Orthorhombic In4P3As from first principles

The starting structure is that of InP (F-43m), with 1/4 of the P replaced by As in one ordered arrangement.

Structure relaxed by PBE in our DFT code. Also run on that structure: the hybrid HSEsol (VASP) and r2SCAN+D3(BJ) (VASP). Relaxed separately: the machine-learned potential PET-MAD-S 1.6+D3(BJ).

Computing times, on virtual CPUs of a shared Intel Xeon (Granite Rapids) server
Method | k-points | One run
PBE (our DFT code) | 4×4×4 | 3.1 min on 1 CPU
r2SCAN+D3(BJ) (VASP) | 4×4×4 | not given
HSEsol (VASP) | 2×2×2 | not given
PET-MAD-S 1.6+D3(BJ) | n/a | under 1 s on 1 CPU
One run is the wall time to compute the 16-atom cell from scratch, at fixed geometry with those k-points, plus any analysis of its bands, orbitals and charges, which differs between methods.

The formation energy's elemental references include orthorhombic P.

{"space_group": "I212121 (No. 24)", "abc_angstrom": [6.016, 6.017, 24.038], "angles": [90, 90, 90], "sites": [["P", "4c", 0, 0.25, 0.5637], ["P", "4c", 0, 0.25, 0.8105], ["P", "4c", 0, 0.25, 0.3122], ["As", "4c", 0, 0.25, 0.0635], ["In", "4a", 0.2459, 0, 0.25], ["In", "8d", 0.257, 0.5028, 0.1272], ["In", "4b", 0.25, 0.9894, 0]]}

At 0 K, PBE finds no imaginary vibration at the zone centre.

Band gap (eV): PBE gives 0.18, HSEsol gives 0.81, r2SCAN+D3(BJ) gives 0.61
Formation energy (eV/atom): PBE gives −0.239, PET-MAD-S 1.6+D3(BJ) gives −0.361
Volume per atom (Å³): PBE gives 27.19, PET-MAD-S 1.6+D3(BJ) gives 25.99
Bulk modulus (GPa): PBE gives 57, PET-MAD-S 1.6+D3(BJ) gives 64
Shear modulus (GPa): PBE gives 30, PET-MAD-S 1.6+D3(BJ) gives 28

The PBE gap is so narrow that the bands may be crossed or inverted.